Relaxed structures: La4Sn2O

In La4Sn2O, every Sn atom was replaced by Si, Hf or Pb. Each began in the structure of La4Sn2O, and the atoms and the lattice relaxed within its symmetry.

La4Sn2O (I4/mmm), relaxed in PBEsol (VASP):
{"group": "I4/mmm", "cell": {"a": 4.822, "c": 17.201}, "sites": [["La", "4c", 0, 0.5, 0], ["La", "4e", 0, 0, 0.1733], ["O", "2a", 0, 0, 0], ["Sn", "4e", 0, 0, 0.3613]]}

La4Si2O (I4/mmm), unstable to distortion according to a learned potential, relaxed in PBEsol (VASP):
{"group": "I4/mmm", "cell": {"a": 4.74, "c": 16.075}, "sites": [["La", "4c", 0, 0.5, 0], ["La", "4e", 0, 0, 0.1777], ["O", "2a", 0, 0, 0], ["Si", "4e", 0, 0, 0.3652]]}

La4Hf2O (I4/mmm), unstable to distortion according to a learned potential, relaxed in r2SCAN (VASP):
{"group": "I4/mmm", "cell": {"a": 4.979, "c": 16.697}, "sites": [["Hf", "4e", 0, 0, 0.3652], ["La", "4c", 0, 0.5, 0], ["La", "4e", 0, 0, 0.1509], ["O", "2a", 0, 0, 0]]}

La4Hf2O (I4/mmm), unstable to distortion according to a learned potential, relaxed in PBEsol (VASP):
{"group": "I4/mmm", "cell": {"a": 4.904, "c": 16.221}, "sites": [["Hf", "4e", 0, 0, 0.366], ["La", "4c", 0, 0.5, 0], ["La", "4e", 0, 0, 0.1537], ["O", "2a", 0, 0, 0]]}

La4Pb2O (I4/mmm), relaxed in PBEsol (VASP):
{"group": "I4/mmm", "cell": {"a": 4.842, "c": 17.362}, "sites": [["La", "4c", 0, 0.5, 0], ["La", "4e", 0, 0, 0.1721], ["O", "2a", 0, 0, 0], ["Pb", "4e", 0, 0, 0.3599]]}

La4Pb2O (I4/mmm), held on the lattice of La4Sn2O, relaxed in r2SCAN (VASP):
{"group": "I4/mmm", "cell": {"a": 4.867, "c": 17.646}, "sites": [["La", "4c", 0, 0.5, 0], ["La", "4e", 0, 0, 0.1744], ["O", "2a", 0, 0, 0], ["Pb", "4e", 0, 0, 0.3603]]}

La4Pb2O (I4/mmm), held on the lattice of La4Sn2O, relaxed in PBEsol (VASP):
{"group": "I4/mmm", "cell": {"a": 4.822, "c": 17.201}, "sites": [["La", "4c", 0, 0.5, 0], ["La", "4e", 0, 0, 0.1716], ["O", "2a", 0, 0, 0], ["Pb", "4e", 0, 0, 0.3596]]}
